Relaxed structures: TaNbO4

In TaNbO4, every Ta atom was replaced by V, Mo or W. Each began in the structure of TaNbO4, and the atoms and the lattice relaxed within its symmetry.

VNbO4 (P-421m), held on the lattice of TaNbO4, spin-polarized, relaxed in PBE (GPAW):
{"group": "P-42_1m", "cell": {"a": 4.962, "c": 5.833}, "sites": [["Nb", "2c", 0, 0.5, 0.8654], ["O", "4e", 0.1984, 0.6984, 0.1233], ["O", "4e", 0.1995, 0.6995, 0.6296], ["V", "2c", 0, 0.5, 0.3786]]}
